Crystal record: Hf2VSb3 (Cmcm)

The starting structure is that of HfBi (Cmcm), with the Hf on one of its sites replaced by V, and Bi replaced by Sb.

Method
VASP relaxed the atoms and the lattice in PBE, with PBE PAW potentials (V_pv, Sb, Hf_pv), a 520 eV cutoff, Gaussian smearing of 0.1 eV and 8×8×2 k-points along the computed cell's own vectors. The spins are collinear and spin–orbit coupling is left out, so no moment has an orbital part. An atom's moment is the part within a sphere round it, so the atoms' moments needn't add up to the cell's.

Computing times, on virtual CPUs of a shared Intel Xeon server
Method | k-points | Work | Runs | Total CPU time
PBE (VASP) | 8×8×2 | 1 cell of 12 atoms, relaxed | 7 | 7.9 h
A total includes any relaxation, mostly from another method's geometry, and further runs for band edges, spin states, other properties or references, whose cells and meshes can differ.

The PBE formation energy is against the pure elements, each relaxed by the same method, and has no fitted corrections. In a test on known compounds, such values lay typically 0.05 eV per atom from measured enthalpies, and over 0.18 in one case of ten. It doesn't show whether the crystal is stable against other compounds.

Results
Property | Method and value
Net spin moment of the 12-atom cell | PBE gives 0.00 μB
Formation energy | PBE gives −0.374 eV/atom
Volume | PBE gives 21.46 Å³ per atom

In PBE the state given has no atom with a moment of 0.1 μB or more, and no gap or one of under 0.1 eV. Its spins started with sizes of 2.5 μB on V. The crystal was first relaxed from a start with parallel spins, and two other patterns of signs were then tried at that geometry. Both ended with much the same moments as the first. An order that wasn't tried may lie lower. The relaxation kept the symmetry of the atoms and their starting spins. Any distortions of under 0.02 Å were then averaged out.

Structure
The crystal is orthorhombic, Cmcm (No. 63), with a = 3.820 Å, b = 10.035 Å, c = 13.432 Å. These and the sites are of the conventional cell, and the computed one has 12 atoms.

Element | Site | Position | Spin moment in PBE (μB)
V | 4c | 0, 0.1024, 3/4 | 0.00
Sb | 4c | 0, 0.1945, 1/4 | 0.00
Sb | 8f | 0, 0.1417, 0.5525 | 0.00
Hf | 8f | 0, 0.5701, 0.1142 | 0.00